Relaxed structures: ZrS

In ZrS, one Zr atom in 18 was replaced by Sn, W or Bi. All runs used one cell of 36 atoms, in which the atoms and the lattice relaxed.

ZrS (I41md), relaxed in r2SCAN+D3(BJ)-ATM:
{"group": "I4_1md", "cell": {"a": 3.434, "c": 12.013}, "sites": [["S", "4a", 0, 0, 0.1666], ["Zr", "4a", 0, 0, 0.75]]}

Sn substituting for Zr in ZrS (I41md), 1 in 18, relaxed in r2SCAN:
{"group": "Imm2", "cell": {"a": 10.345, "b": 10.478, "c": 12.038}, "sites": [["S", "2a", 0, 0, 0.5014], ["S", "2b", 0, 0.5, 0.7476], ["S", "4c", 0.1653, 0.5, 0.0018], ["S", "4c", 0.1694, 0, 0.2486], ["S", "4d", 0, 0.1653, 0.7522], ["S", "4d", 0, 0.3219, 0.503], ["S", "8e", 0.166, 0.1666, 0.9999], ["S", "8e", 0.1762, 0.3191, 0.2488], ["Sn", "2b", 0, 0.5, 0.3255], ["Zr", "2a", 0, 0, 0.0827], ["Zr", "4c", 0.1653, 0.5, 0.5795], ["Zr", "4c", 0.1718, 0, 0.8329], ["Zr", "4d", 0, 0.162, 0.3329], ["Zr", "4d", 0, 0.3316, 0.0868], ["Zr", "8e", 0.1635, 0.3364, 0.8336], ["Zr", "8e", 0.1666, 0.1664, 0.5843]]}

Sn substituting for Zr in ZrS (I41md), 1 in 18, relaxed in PBEsol:
{"group": "Imm2", "cell": {"a": 10.223, "b": 10.355, "c": 11.894}, "sites": [["S", "2a", 0, 0, 0.5012], ["S", "2b", 0, 0.5, 0.747], ["S", "4c", 0.1654, 0.5, 0.0013], ["S", "4c", 0.1695, 0, 0.2484], ["S", "4d", 0, 0.1651, 0.7523], ["S", "4d", 0, 0.3227, 0.5029], ["S", "8e", 0.1657, 0.1669, 0], ["S", "8e", 0.1756, 0.3187, 0.2489], ["Sn", "2b", 0, 0.5, 0.326], ["Zr", "2a", 0, 0, 0.0827], ["Zr", "4c", 0.1657, 0.5, 0.5794], ["Zr", "4c", 0.1718, 0, 0.8331], ["Zr", "4d", 0, 0.1621, 0.3329], ["Zr", "4d", 0, 0.3323, 0.0868], ["Zr", "8e", 0.1633, 0.3362, 0.8336], ["Zr", "8e", 0.1667, 0.1663, 0.5844]]}

Sn substituting for Zr in ZrS (I41md), 1 in 18, relaxed in r2SCAN+D3(BJ)-ATM:
{"group": "Imm2", "cell": {"a": 10.31, "b": 10.442, "c": 11.99}, "sites": [["S", "2a", 0, 0, 0.5014], ["S", "2b", 0, 0.5, 0.7475], ["S", "4c", 0.1653, 0.5, 0.0018], ["S", "4c", 0.1695, 0, 0.2485], ["S", "4d", 0, 0.1653, 0.7523], ["S", "4d", 0, 0.3223, 0.5028], ["S", "8e", 0.1659, 0.1666, 0.9999], ["S", "8e", 0.176, 0.3192, 0.2489], ["Sn", "2b", 0, 0.5, 0.3255], ["Zr", "2a", 0, 0, 0.0827], ["Zr", "4c", 0.1654, 0.5, 0.5794], ["Zr", "4c", 0.1718, 0, 0.8329], ["Zr", "4d", 0, 0.162, 0.3329], ["Zr", "4d", 0, 0.3318, 0.0869], ["Zr", "8e", 0.1635, 0.3363, 0.8336], ["Zr", "8e", 0.1666, 0.1664, 0.5843]]}

W substituting for Zr in ZrS (I41md), 1 in 18, relaxed in r2SCAN:
{"group": "Imm2", "cell": {"a": 10.297, "b": 10.313, "c": 11.964}, "sites": [["S", "2a", 0, 0, 0.083], ["S", "2b", 0, 0.5, 0.3325], ["S", "4c", 0.1643, 0, 0.8309], ["S", "4c", 0.165, 0.5, 0.5836], ["S", "4d", 0, 0.1672, 0.3325], ["S", "4d", 0, 0.3337, 0.0832], ["S", "8e", 0.1624, 0.1634, 0.5851], ["S", "8e", 0.167, 0.3341, 0.8341], ["W", "2a", 0, 0, 0.6641], ["Zr", "2b", 0, 0.5, 0.9174], ["Zr", "4c", 0.1648, 0, 0.4187], ["Zr", "4c", 0.1684, 0.5, 0.1665], ["Zr", "4d", 0, 0.1655, 0.9139], ["Zr", "4d", 0, 0.3319, 0.6672], ["Zr", "8e", 0.1671, 0.3331, 0.4166], ["Zr", "8e", 0.1681, 0.1673, 0.1665]]}

W substituting for Zr in ZrS (I41md), 1 in 18, relaxed in PBEsol:
{"group": "Imm2", "cell": {"a": 10.188, "b": 10.193, "c": 11.815}, "sites": [["S", "2a", 0, 0, 0.4992], ["S", "2b", 0, 0.5, 0.7497], ["S", "4c", 0.1665, 0, 0.2497], ["S", "4c", 0.1674, 0.5, 0.9989], ["S", "4d", 0, 0.1651, 0.7502], ["S", "4d", 0, 0.3356, 0.4973], ["S", "8e", 0.1637, 0.3372, 0.2517], ["S", "8e", 0.1656, 0.1672, 0.0009], ["W", "2b", 0, 0.5, 0.3312], ["Zr", "2a", 0, 0, 0.0842], ["Zr", "4c", 0.1654, 0.5, 0.5806], ["Zr", "4c", 0.1683, 0, 0.834], ["Zr", "4d", 0, 0.168, 0.333], ["Zr", "4d", 0, 0.3355, 0.0854], ["Zr", "8e", 0.1668, 0.1671, 0.5833], ["Zr", "8e", 0.1673, 0.3318, 0.8332]]}

W substituting for Zr in ZrS (I41md), 1 in 18, relaxed in r2SCAN+D3(BJ)-ATM:
{"group": "Imm2", "cell": {"a": 10.263, "b": 10.28, "c": 11.917}, "sites": [["S", "2a", 0, 0, 0.083], ["S", "2b", 0, 0.5, 0.3325], ["S", "4c", 0.1642, 0, 0.8309], ["S", "4c", 0.165, 0.5, 0.5835], ["S", "4d", 0, 0.1672, 0.3325], ["S", "4d", 0, 0.3337, 0.0831], ["S", "8e", 0.1625, 0.1635, 0.5851], ["S", "8e", 0.167, 0.3341, 0.8341], ["W", "2a", 0, 0, 0.6645], ["Zr", "2b", 0, 0.5, 0.9174], ["Zr", "4c", 0.1648, 0, 0.4187], ["Zr", "4c", 0.1683, 0.5, 0.1664], ["Zr", "4d", 0, 0.1655, 0.9139], ["Zr", "4d", 0, 0.332, 0.6672], ["Zr", "8e", 0.1671, 0.3331, 0.4166], ["Zr", "8e", 0.1681, 0.1673, 0.1665]]}

Bi substituting for Zr in ZrS (I41md), 1 in 18, relaxed in r2SCAN:
{"group": "Imm2", "cell": {"a": 10.38, "b": 10.464, "c": 12.099}, "sites": [["Bi", "2b", 0, 0.5, 0.3221], ["S", "2a", 0, 0, 0.5006], ["S", "2b", 0, 0.5, 0.7485], ["S", "4c", 0.1655, 0.5, 0.0017], ["S", "4c", 0.1684, 0, 0.2503], ["S", "4d", 0, 0.1658, 0.7514], ["S", "4d", 0, 0.3233, 0.506], ["S", "8e", 0.1669, 0.1654, 0.9997], ["S", "8e", 0.178, 0.3184, 0.2468], ["Zr", "2a", 0, 0, 0.0832], ["Zr", "4c", 0.1667, 0.5, 0.5833], ["Zr", "4c", 0.1676, 0, 0.8325], ["Zr", "4d", 0, 0.1638, 0.3331], ["Zr", "4d", 0, 0.3313, 0.0854], ["Zr", "8e", 0.1636, 0.3361, 0.834], ["Zr", "8e", 0.166, 0.1661, 0.5837]]}

Bi substituting for Zr in ZrS (I41md), 1 in 18, relaxed in PBEsol:
{"group": "Imm2", "cell": {"a": 10.26, "b": 10.341, "c": 11.953}, "sites": [["Bi", "2b", 0, 0.5, 0.3236], ["S", "2a", 0, 0, 0.5005], ["S", "2b", 0, 0.5, 0.748], ["S", "4c", 0.1652, 0.5, 0.0014], ["S", "4c", 0.1685, 0, 0.25], ["S", "4d", 0, 0.1656, 0.7515], ["S", "4d", 0, 0.3238, 0.5063], ["S", "8e", 0.1665, 0.1657, 0.9997], ["S", "8e", 0.1775, 0.3179, 0.2468], ["Zr", "2a", 0, 0, 0.0833], ["Zr", "4c", 0.1668, 0.5, 0.583], ["Zr", "4c", 0.1682, 0, 0.8326], ["Zr", "4d", 0, 0.164, 0.3331], ["Zr", "4d", 0, 0.3316, 0.0855], ["Zr", "8e", 0.1633, 0.3361, 0.8339], ["Zr", "8e", 0.1661, 0.166, 0.5837]]}

Bi substituting for Zr in ZrS (I41md), 1 in 18, relaxed in r2SCAN+D3(BJ)-ATM:
{"group": "Imm2", "cell": {"a": 10.346, "b": 10.427, "c": 12.051}, "sites": [["Bi", "2b", 0, 0.5, 0.3224], ["S", "2a", 0, 0, 0.5005], ["S", "2b", 0, 0.5, 0.7484], ["S", "4c", 0.1655, 0.5, 0.0017], ["S", "4c", 0.1684, 0, 0.2503], ["S", "4d", 0, 0.1658, 0.7514], ["S", "4d", 0, 0.3235, 0.506], ["S", "8e", 0.1668, 0.1654, 0.9997], ["S", "8e", 0.1779, 0.3185, 0.2468], ["Zr", "2a", 0, 0, 0.0832], ["Zr", "4c", 0.1667, 0.5, 0.5833], ["Zr", "4c", 0.1677, 0, 0.8325], ["Zr", "4d", 0, 0.164, 0.3331], ["Zr", "4d", 0, 0.3314, 0.0854], ["Zr", "8e", 0.1636, 0.3361, 0.834], ["Zr", "8e", 0.166, 0.1661, 0.5837]]}
